Relaxed structures: HgAl2S4

One point defect at a time was put into HgAl2S4: Al vacancy (site 1 of 2); S vacancy; Hg-on-S antisite. The perfect cell has 35 atoms. Its lattice was held, and the atoms relaxed.

HgAl2S4 (I-4), relaxed in r2SCAN:
{"group": "I-4", "cell": {"a": 5.58, "c": 10.234}, "sites": [["Al", "2b", 0, 0, 0.5], ["Al", "2c", 0, 0.5, 0.25], ["Hg", "2a", 0, 0, 0], ["S", "8g", 0.22, 0.2331, 0.3648]]}

A neutral Al vacancy (site 1 of 2) in HgAl2S4 (I-4), 35-atom cell, spin-polarized, relaxed in PBEsol (doubtful):
{"group": "C2", "cell": {"a": 17.409, "b": 10.215, "c": 12.31, "beta": 135.0}, "sites": [["Al", "2a", 0, 0.2472, 0], ["Al", "4c", 0.0902, 0.7374, 0.7856], ["Al", "4c", 0.0951, 0.9995, 0.2981], ["Al", "4c", 0.1953, 0.2579, 0.5874], ["Al", "4c", 0.2052, 0.4969, 0.1002], ["Hg", "2b", 0, 0.0011, 0.5], ["Hg", "4c", 0.1004, 0.5083, 0.2916], ["Hg", "4c", 0.2064, 0.9721, 0.1171], ["S", "4c", 0.0394, 0.8579, 0.8827], ["S", "4c", 0.0485, 0.1409, 0.3852], ["S", "4c", 0.0608, 0.3658, 0.9174], ["S", "4c", 0.073, 0.6443, 0.4298], ["S", "4c", 0.1228, 0.4146, 0.6216], ["S", "4c", 0.1426, 0.1325, 0.2071], ["S", "4c", 0.1591, 0.8583, 0.7151], ["S", "4c", 0.1675, 0.6405, 0.1985], ["S", "4c", 0.2305, 0.8595, 0.4868], ["S", "4c", 0.2396, 0.6262, 0.9904]]}

A neutral S vacancy in HgAl2S4 (I-4), 35-atom cell, relaxed in r2SCAN:
34
Lattice="2.7902 8.3707 -5.1168 8.3707 -2.7902 -5.1168 -2.7902 -8.3707 -5.1168" pbc="T T T"
Al 5.581 -2.882 -12.904
S 4.13 -1.607 -11.681
S 7.158 1.539 -11.674
S 7.073 -4.086 -11.645
Al 8.267 -2.661 -10.44
Al 2.845 -2.808 -10.257
Hg 5.598 0.033 -10.349
Al 8.405 2.827 -10.276
Hg 5.513 -5.667 -10.219
S 7.144 4.158 -9.035
S 4.058 -9.704 -8.863
S 4.086 -4.077 -8.853
S 7.162 -1.553 -8.87
S 1.581 -1.534 -8.879
S 4.034 1.389 -8.86
S 9.603 1.485 -8.866
S 1.651 -7.029 -8.817
Al 2.803 -0.075 -7.651
Al 8.404 -0.039 -7.703
Al 2.836 -5.509 -7.595
S -1.258 -6.871 -6.569
S 7.041 -4.424 -6.601
S 6.862 1.127 -6.53
S 1.351 1.279 -6.521
S 4.388 4.274 -6.536
S 1.422 -4.326 -6.367
S 3.966 -1.295 -6.162
Al 0.089 -5.641 -5.196
Hg -2.756 -8.379 -5.136
Al 5.542 -0.067 -5.105
Hg 2.872 2.826 -4.994
Hg 1.862 -1.897 -4.45
S -1.177 -4.348 -3.806
Al 0.109 -2.935 -2.629

A neutral S vacancy in HgAl2S4 (I-4), 35-atom cell, relaxed in PBEsol:
34
Lattice="2.7526 8.2578 -5.1075 8.2578 -2.7526 -5.1075 -2.7526 -8.2578 -5.1075" pbc="T T T"
Al 5.51 -2.824 -12.863
S 4.052 -1.531 -11.668
S 7.069 1.49 -11.663
S 6.994 -4.076 -11.639
Al 8.221 -2.712 -10.359
Hg 5.559 -0.002 -10.296
Al 8.279 2.808 -10.261
Hg 5.451 -5.587 -10.214
Al 2.802 -2.766 -10.236
S 6.988 4.138 -9.017
S 4.049 -9.54 -8.82
S 1.568 -6.935 -8.783
S 4.069 -4.001 -8.821
S 7.054 -1.568 -8.83
S 1.512 -1.531 -8.84
S 4.031 1.388 -8.822
S 9.505 1.506 -8.835
Al 8.296 -0.03 -7.688
Al 2.791 -5.428 -7.583
Al 2.762 -0.066 -7.639
S -1.216 -6.812 -6.573
S 6.926 -4.318 -6.616
S 6.742 1.154 -6.534
S 1.299 1.289 -6.524
S 4.348 4.185 -6.55
S 1.382 -4.211 -6.351
S 3.919 -1.322 -6.159
Al 0.082 -5.567 -5.17
Al 5.464 -0.055 -5.079
Hg 2.807 2.793 -5.043
Hg 1.88 -1.96 -4.521
S -1.213 -4.322 -3.763
Al 0.114 -2.88 -2.652
Hg 0.03 -0.004 -0.025

A neutral Hg-on-S antisite in HgAl2S4 (I-4), 35-atom cell, spin-polarized, relaxed in r2SCAN:
35
Lattice="2.7902 8.3707 -5.1168 8.3707 -2.7902 -5.1168 -2.7902 -8.3707 -5.1168" pbc="T T T"
Al 5.547 -2.844 -12.831
S 4.016 -1.621 -11.663
S 7.115 -3.94 -11.616
S 7.082 1.508 -11.643
Al 8.369 -2.495 -10.401
Hg 5.473 0.015 -10.319
Hg 5.639 -5.506 -10.215
Al 2.788 -2.841 -10.191
Al 8.334 2.72 -10.191
Hg 11.115 5.512 -10.199
S 3.976 -9.711 -8.877
S 7.076 -1.413 -8.912
S 4.034 1.538 -8.907
S 4.048 -4.101 -8.807
S 1.586 -1.479 -8.844
S 9.603 1.454 -8.816
S 7.133 3.979 -8.794
Al 2.804 -5.622 -7.682
Al 8.32 0.009 -7.666
Al 2.817 0.052 -7.721
S 1.316 1.424 -6.706
S 1.282 -4.389 -6.602
S 4.321 -1.173 -6.597
S -1.367 -6.843 -6.501
S 6.849 -4.437 -6.452
S 6.915 1.27 -6.448
S 4.313 4.182 -6.364
Al 0.01 -5.577 -5.189
Al 5.584 -0.014 -5.161
Hg 2.779 -2.796 -5.12
Hg 2.755 2.669 -4.978
S -1.135 -4.211 -3.79
S 4.365 1.205 -3.696
Hg 1.35 -1.026 -3.511
Al 0.04 -2.933 -2.339

A neutral Hg-on-S antisite in HgAl2S4 (I-4), 35-atom cell, spin-polarized, relaxed in PBEsol:
35
Lattice="2.7526 8.2578 -5.1075 8.2578 -2.7526 -5.1075 -2.7526 -8.2578 -5.1075" pbc="T T T"
Al 5.48 -2.804 -12.803
S 3.929 -1.552 -11.671
S 7.044 -3.928 -11.596
S 7.002 1.448 -11.649
Al 8.296 -2.497 -10.342
Hg 5.413 0.007 -10.296
Hg 5.553 -5.448 -10.214
Al 2.739 -2.805 -10.182
Al 8.217 2.686 -10.183
Hg 10.952 5.43 -10.19
S 6.942 -1.441 -8.875
S 4.021 1.529 -8.864
S 3.969 -9.552 -8.834
S 4.026 -4.026 -8.783
S 1.513 -1.489 -8.809
S 9.508 1.454 -8.789
S 6.995 3.915 -8.765
Al 2.756 -5.542 -7.672
Al 2.774 0.039 -7.706
Al 8.202 0.001 -7.664
S 1.266 1.426 -6.716
S 1.248 -4.275 -6.593
S 4.271 -1.22 -6.595
S -1.331 -6.788 -6.503
S 6.73 -4.335 -6.479
S 6.786 1.284 -6.466
S 4.279 4.084 -6.396
Al 0.015 -5.497 -5.167
Hg 2.72 -2.743 -5.089
Al 5.499 -0.024 -5.149
Hg 2.704 2.641 -5.013
S -1.157 -4.168 -3.755
S 4.251 1.17 -3.679
Hg 1.464 -0.92 -3.398
Al 0.068 -2.857 -2.362
